Computed properties of Pb4PtS4Se (R-3m)

This crystal was modelled from Pb4SnS4Se (R-3m; itself made from PbS by substitution) by replacing Sn by Pt.

How was it computed?
The geometry is from PBEsol (our DFT code, 420 eV cutoff) under symmetry constraints. Values from the hybrid HSE06 (our DFT code) and the machine-learned potential MACE-MPA-0 follow a separate relaxation.

Computing times, on virtual CPUs of a shared AMD EPYC server
Method | k-points | One run
PBEsol (our DFT code) | 8×8×8 | 58 s on 1 CPU
r2SCAN (our DFT code) | 8×8×8 | 66 s on 1 CPU
OFR2 (VASP) | 8×8×8 | not given
HSE06 (our DFT code) | 8×8×8 | 43 s on 16 CPUs
MACE-MPA-0 | n/a | under 1 s on 1 CPU
One run is the wall time to compute the 10-atom cell from scratch, at fixed geometry with those k-points, plus any analysis of its bands, orbitals and charges, which differs between methods.

A machine-learned potential finds that this structure, once disturbed, distorts and gains at least 67 meV per atom. The formation energy's elemental references include the S8 molecule. HSE06 tends to make a metal's bands too wide and its moments too large, so a GGA is often nearer to measurement. The density of states is a broadened average over interpolated bands, and can be 20% or more from the value at the Fermi level itself.

What does the calculation predict?
Method | Formation energy (eV/atom) | Volume per atom (Å³) | Bulk modulus (GPa) | Density of states at E_F (states/eV per atom)
PBEsol | −0.393 | 23.58 | 71 | 0.34
HSE06 | −0.368 | 24.27 | n/a | 0.27
MACE-MPA-0 | −0.367 | 24.81 | n/a | n/a

It has no band gap in PBEsol. It has none in HSE06 either. With 11×11×11 k-points in place of 8×8×8, PBEsol gives a density of states at E_F of 0.29 states/eV per atom.

What is known of its stability?
At 0 K, PBEsol finds no imaginary vibration at the zone centre, though r2SCAN in our DFT code finds it unstable against strain.

Where are the atoms?
data_Pb4PtS4Se
_symmetry_space_group_name_H-M 'R-3m'
_symmetry_Int_Tables_number 166
_cell_length_a 4.058
_cell_length_b 4.058
_cell_length_c 49.601
_cell_angle_alpha 90
_cell_angle_beta 90
_cell_angle_gamma 120
loop_
_atom_site_label
_atom_site_fract_x
_atom_site_fract_y
_atom_site_fract_z
S1 0 0 0.0924
S2 0 0 0.3136
Se1 0 0 0.5
Pt1 0 0 0
Pb1 0 0 0.2048
Pb2 0 0 0.391